Magnetic moments of Ba2FeSn2O7 (P-421m)

The starting structure is that of Sr2CoGe2O7 (P-421m), with Co replaced by Fe, Sr replaced by Ba, and Ge replaced by Sn.

Method
VASP relaxed the atoms and the lattice in PBE+U, with PBE PAW potentials (O, Fe_pv, Sn_d, Ba_sv_GW), a 520 eV cutoff, Gaussian smearing of 0.05 eV, U = 5.3 eV on Fe d and 3×3×4 k-points along the computed cell's own vectors. r2SCAN was run once at that geometry, with no U, from the same starting spins. The spins are collinear and spin–orbit coupling is left out, so no moment has an orbital part. An atom's moment is the part within a sphere round it, so the atoms' moments needn't add up to the cell's. In a test, such moments on V to Ni lay typically 0.2 to 0.4 μB from measured ordered moments. In a test, a search of spin orders like the one below ended with antiparallel spins for three in four known antiferromagnets, and with parallel ones for seven in eight ferromagnets.

Computing times, on virtual CPUs of a shared server
Method | k-points | Work | Runs | Total CPU time
PBE+U (VASP) | 3×3×4 | 1 cell of 24 atoms, relaxed | 6 | 3.4 h
r2SCAN (VASP) | 3×3×4 | 1 cell of 24 atoms, fixed geometry | 1 | 83 min
A total includes any relaxation, mostly from another method's geometry, and further runs for band edges, spin states, other properties or references, whose cells and meshes can differ.

The PBE+U formation energy is against the pure elements, each relaxed by the same method but with no U on Fe. It includes the fitted corrections of Wang et al. (2021) that the Materials Project uses: −0.687 eV for each O and −2.256 eV for each Fe. In a test on known compounds, such values lay typically 0.05 eV per atom from measured enthalpies, and over 0.18 in one case of ten. It doesn't show whether the crystal is stable against other compounds.

Structure
The crystal is tetragonal (P-421m). Its 24-atom cell in JSON:
{"lattice_angstrom": [[8.8425, 0.0, 0.0], [0.0, 8.8425, 0.0], [0.0, 0.0, 5.8475]], "species": ["O", "O", "O", "O", "O", "O", "O", "O", "O", "O", "O", "O", "O", "O", "Fe", "Fe", "Sn", "Sn", "Sn", "Sn", "Ba", "Ba", "Ba", "Ba"], "fractional": [[0.5, 0.0, 0.6787], [0.0, 0.5, 0.3213], [0.135, 0.365, 0.8068], [0.635, 0.135, 0.1932], [0.865, 0.635, 0.8068], [0.365, 0.865, 0.1932], [0.5903, 0.333, 0.6914], [0.0903, 0.167, 0.3086], [0.4097, 0.667, 0.6914], [0.9097, 0.833, 0.3086], [0.667, 0.5903, 0.3086], [0.167, 0.9097, 0.6914], [0.333, 0.4097, 0.3086], [0.833, 0.0903, 0.6914], [0.0, 0.0, 0.5], [0.5, 0.5, 0.5], [0.1455, 0.3545, 0.473], [0.6455, 0.1455, 0.527], [0.8545, 0.6455, 0.473], [0.3545, 0.8545, 0.527], [0.6653, 0.8347, 0.0133], [0.1653, 0.6653, 0.9867], [0.3347, 0.1653, 0.0133], [0.8347, 0.3347, 0.9867]]}

Spin moments in μB, in the same order of atoms:
PBE+U: 0.00 0.00 0.00 0.00 0.00 0.00 −0.03 0.03 −0.03 0.03 −0.03 0.03 −0.03 0.03 3.71 −3.71 0.00 0.00 0.00 0.00 0.00 0.00 0.00 0.00
r2SCAN: 0.00 0.00 0.00 0.00 0.00 0.00 −0.09 0.09 −0.09 0.09 −0.09 0.09 −0.09 0.09 3.73 −3.73 0.00 0.00 0.00 0.00 0.00 0.00 0.00 0.00

Results
Property | Method and value
Net spin moment of the 24-atom cell | PBE+U gives 0.00 μB, r2SCAN gives 0.00 μB
Formation energy | PBE+U gives −2.321 eV/atom
Volume | PBE+U gives 19.05 Å³ per atom

In PBE+U the state given has antiparallel spins that cancel, and a gap at the computed k-points. Its spins started with sizes of 5 μB on Fe. The crystal was first relaxed from a start with parallel spins, and one other pattern of signs was then tried at that geometry. That lay 1 meV per atom of Fe below the first state, so it was relaxed in its turn and is the one given. The first had parallel spins, with a net moment of 8.00 μB for this cell. So small a difference leaves the true order open. The relaxation kept the symmetry of the atoms and their starting spins. Any distortions of under 0.02 Å were then averaged out.